Relaxed structures: SiS2

In SiS2, every S atom was replaced by Se or Te. Each began in the structure of SiS2, and the atoms and the lattice relaxed within its symmetry.

SiSe2 (Ibam), relaxed in LDA (VASP) (doubtful: it relaxed to a cell whose proportions differ from the given one's by over 8%):
{"group": "Ibam", "cell": {"a": 6.077, "b": 8.799, "c": 5.822}, "sites": [["Se", "8j", 0.2166, 0.133, 0.5], ["Si", "4a", 0, 0, 0.25]]}

SiTe2 (Ibam), relaxed in rev-vdW-DF2 (Quantum ESPRESSO) (doubtful: two programs disagree under rev-vdW-DF2):
{"group": "Ibam", "cell": {"a": 6.72, "b": 9.446, "c": 6.451}, "sites": [["Si", "4a", 0, 0, 0.25], ["Te", "8j", 0.2249, 0.1348, 0]]}

SiTe2 (Ibam), relaxed in LDA (SIESTA):
{"group": "Ibam", "cell": {"a": 6.548, "b": 9.096, "c": 6.337}, "sites": [["Si", "4a", 0, 0, 0.25], ["Te", "8j", 0.2333, 0.1393, 0.5]]}

SiSe2 (Ibam), held on the lattice of SiS2, relaxed in r2SCAN+D3(BJ) (VASP):
{"group": "Ibam", "cell": {"a": 5.486, "b": 9.58, "c": 5.512}, "sites": [["Se", "8j", 0.2365, 0.1289, 0.5], ["Si", "4a", 0, 0, 0.25]]}

SiSe2 (Ibam), held on the lattice of SiS2, relaxed in rev-vdW-DF2 (Quantum ESPRESSO):
{"group": "Ibam", "cell": {"a": 5.507, "b": 9.488, "c": 5.579}, "sites": [["Se", "8j", 0.2384, 0.1306, 0.5], ["Si", "4a", 0, 0, 0.25]]}

SiSe2 (Ibam), held on the lattice of SiS2, relaxed in r2SCAN+rVV10 (VASP):
{"group": "Ibam", "cell": {"a": 5.519, "b": 9.526, "c": 5.521}, "sites": [["Se", "8j", 0.2362, 0.1294, 0.5], ["Si", "4a", 0, 0, 0.25]]}

SiSe2 (Ibam), held on the lattice of SiS2, relaxed in LDA (SIESTA) (doubtful: it relaxed to a cell whose proportions differ from the given one's by over 8%):
{"group": "Ibam", "cell": {"a": 5.618, "b": 8.583, "c": 5.551}, "sites": [["Se", "8j", 0.2451, 0.137, 0.5], ["Si", "4a", 0, 0, 0.25]]}
